Relaxed structures: CaFe2PAs

Films of CaFe2PAs with (100) faces were cut to different thicknesses. Each has the bulk's composition, and bare surfaces. The in-plane lattice was held at the bulk's, and all atoms relaxed.

The (100) surface of CaFe2PAs (I4mm), 3.9 Å film, spin-polarized, relaxed in PBEsol (VASP):
10
Lattice="9.9763 0 0 0 3.8556 0 0 0 14.9278" pbc="T T F"
As 6.223 1.928 6.077
P 3.552 1.928 6.483
Fe 7.396 0 6.567
Ca 0.135 1.928 6.662
Fe 2.647 0 6.978
Fe 7.635 1.928 7.95
Ca 5.123 0 8.266
P 8.54 0 8.445
Fe 2.408 1.928 8.361
As 1.234 0 8.851

The (100) surface of CaFe2PAs (I4mm), 5.8 Å film, relaxed in PBEsol (VASP) (doubtful):
15
Lattice="9.9763 0 0 0 3.8556 0 0 0 16.8556" pbc="T T F"
As 6.371 1.928 6.379
Ca 9.939 1.928 6.422
P 3.543 1.928 6.498
Fe 2.625 0 6.655
Fe 7.478 0 6.651
As 1.244 0 8.428
Ca 5 0 8.428
P 8.585 0 8.428
Fe 2.522 1.928 8.428
Fe 7.536 1.928 8.428
Fe 2.625 0 10.201
Fe 7.478 0 10.204
P 3.543 1.928 10.357
Ca 9.939 1.928 10.434
As 6.371 1.928 10.477

The (100) surface of CaFe2PAs (I4mm), 7.7 Å film, spin-polarized, relaxed in PBEsol (VASP):
20
Lattice="9.9763 0 0 0 3.8556 0 0 0 18.7834" pbc="T T F"
As 6.348 1.928 6.334
P 3.585 1.928 6.458
Ca 9.938 1.928 6.491
Fe 2.633 0 6.643
Fe 7.465 0 6.673
Ca 4.99 0 8.321
Fe 2.542 1.928 8.399
Fe 7.534 1.928 8.407
As 1.279 0 8.464
P 8.556 0 8.48
P 3.568 1.928 10.304
As 6.267 1.928 10.319
Fe 2.546 0 10.377
Fe 7.53 0 10.384
Ca 0.002 1.928 10.462
Fe 2.476 1.928 12.111
Fe 7.621 1.928 12.14
Ca 4.95 0 12.292
P 8.573 0 12.325
As 1.36 0 12.45
